Relaxed structures: Co3GaN

In Co3GaN, one N atom in 7 was replaced by C, O or P. All runs used one cell of 35 atoms, in which the atoms and the lattice relaxed.

Co3GaN (R-3m), spin-polarized, relaxed in r2SCAN:
{"group": "R-3m", "cell": {"a": 5.265, "c": 6.445}, "sites": [["Co", "9e", 0, 0.5, 0], ["Ga", "3a", 0, 0, 0], ["N", "3b", 0, 0, 0.5]]}

Co3GaN (R-3m), spin-polarized, relaxed in PBEsol:
{"group": "R-3m", "cell": {"a": 5.225, "c": 6.403}, "sites": [["Co", "9e", 0, 0.5, 0], ["Ga", "3a", 0, 0, 0], ["N", "3b", 0, 0, 0.5]]}

Co3GaN (R-3m), spin-polarized, relaxed in r2SCAN+rVV10:
{"group": "R-3m", "cell": {"a": 5.25, "c": 6.427}, "sites": [["Co", "9e", 0, 0.5, 0], ["Ga", "3a", 0, 0, 0], ["N", "3b", 0, 0, 0.5]]}

C substituting for N in Co3GaN (R-3m), 1 in 7, spin-polarized, relaxed in r2SCAN:
{"group": "R-3", "cell": {"a": 13.942, "c": 6.451}, "sites": [["C", "3b", 0, 0, 0.5], ["Co", "9e", 0, 0.5, 0], ["Co", "18f", 0.0239, 0.1192, 0.3322], ["Co", "18f", 0.024, 0.6197, 0.3351], ["Co", "18f", 0.0716, 0.8565, 0.9999], ["Ga", "3a", 0, 0, 0], ["Ga", "18f", 0.0473, 0.2362, 0.6651], ["N", "18f", 0.0482, 0.2394, 0.1642]]}

C substituting for N in Co3GaN (R-3m), 1 in 7, spin-polarized, relaxed in PBEsol:
{"group": "R-3", "cell": {"a": 13.824, "c": 6.399}, "sites": [["C", "3b", 0, 0, 0.5], ["Co", "9e", 0, 0.5, 0], ["Co", "18f", 0.0245, 0.6188, 0.3338], ["Co", "18f", 0.0247, 0.1198, 0.3325], ["Co", "18f", 0.0708, 0.8566, 0.001], ["Ga", "3a", 0, 0, 0], ["Ga", "18f", 0.0474, 0.2367, 0.6656], ["N", "18f", 0.0482, 0.2391, 0.1647]]}

O substituting for N in Co3GaN (R-3m), 1 in 7, spin-polarized, relaxed in r2SCAN:
{"group": "R-3", "cell": {"a": 13.945, "c": 6.456}, "sites": [["Co", "9e", 0, 0.5, 0], ["Co", "18f", 0.024, 0.619, 0.3326], ["Co", "18f", 0.0244, 0.1212, 0.3304], ["Co", "18f", 0.0713, 0.8568, 0.0002], ["Ga", "3a", 0, 0, 0], ["Ga", "18f", 0.0477, 0.2388, 0.6674], ["N", "18f", 0.0475, 0.238, 0.167], ["O", "3b", 0, 0, 0.5]]}

O substituting for N in Co3GaN (R-3m), 1 in 7, spin-polarized, relaxed in PBEsol:
{"group": "R-3", "cell": {"a": 13.851, "c": 6.412}, "sites": [["Co", "9e", 0, 0.5, 0], ["Co", "18f", 0.0235, 0.6189, 0.3335], ["Co", "18f", 0.0246, 0.1217, 0.331], ["Co", "18f", 0.0714, 0.8567, 0.0008], ["Ga", "3a", 0, 0, 0], ["Ga", "18f", 0.0478, 0.2388, 0.6672], ["N", "18f", 0.0475, 0.2379, 0.1671], ["O", "3b", 0, 0, 0.5]]}

P substituting for N in Co3GaN (R-3m), 1 in 7, spin-polarized, relaxed in r2SCAN:
{"group": "R-3", "cell": {"a": 13.885, "c": 6.769}, "sites": [["Co", "9e", 0, 0.5, 0], ["Co", "18f", 0.0272, 0.1175, 0.2732], ["Co", "18f", 0.035, 0.6258, 0.3196], ["Co", "18f", 0.0779, 0.8439, 0.9961], ["Ga", "3a", 0, 0, 0], ["Ga", "18f", 0.0453, 0.2274, 0.6586], ["N", "18f", 0.0505, 0.2451, 0.1558], ["P", "3b", 0, 0, 0.5]]}

P substituting for N in Co3GaN (R-3m), 1 in 7, spin-polarized, relaxed in PBEsol:
{"group": "R-3", "cell": {"a": 13.795, "c": 6.618}, "sites": [["Co", "9e", 0, 0.5, 0], ["Co", "18f", 0.0276, 0.1185, 0.2701], ["Co", "18f", 0.0368, 0.7417, 0.6449], ["Co", "18f", 0.086, 0.8405, 0.9861], ["Ga", "3a", 0, 0, 0], ["Ga", "18f", 0.0436, 0.2244, 0.663], ["N", "18f", 0.0494, 0.2448, 0.1485], ["P", "3b", 0, 0, 0.5]]}

P substituting for N in Co3GaN (R-3m), 1 in 7, spin-polarized, relaxed in r2SCAN+rVV10:
{"group": "R-3", "cell": {"a": 13.846, "c": 6.745}, "sites": [["Co", "9e", 0, 0.5, 0], ["Co", "18f", 0.0272, 0.1175, 0.2734], ["Co", "18f", 0.035, 0.6259, 0.3196], ["Co", "18f", 0.0779, 0.844, 0.996], ["Ga", "3a", 0, 0, 0], ["Ga", "18f", 0.0453, 0.2275, 0.659], ["N", "18f", 0.0505, 0.2451, 0.1557], ["P", "3b", 0, 0, 0.5]]}
